Relaxed structures: W2S3Se

In W2S3Se, one S atom in 12 (site 3 of 3) was replaced by N, P or As. All runs used one cell of 24 atoms, in which the atoms and the lattice relaxed.

As substituting for S (site 3 of 3) in W2S3Se (P3m1), 1 in 12, relaxed in PBE+D3(BJ):
{"group": "P3m1", "cell": {"a": 6.402, "c": 12.168}, "sites": [["As", "1a", 0, 0, 0.3892], ["S", "1a", 0, 0, 0.1213], ["S", "1b", "1/3", "2/3", 0.8833], ["S", "3d", 0.0028, 0.5014, 0.1196], ["S", "3d", 0.3333, 0.1666, 0.8835], ["S", "3d", 0.5003, 0.0006, 0.3741], ["Se", "1b", "1/3", "2/3", 0.615], ["Se", "3d", 0.3331, 0.1666, 0.6149], ["W", "1a", 0, 0, 0.7566], ["W", "1b", "1/3", "2/3", 0.2476], ["W", "3d", 0.3347, 0.1674, 0.2468], ["W", "3d", 0.5001, 0.0001, 0.7567]]}
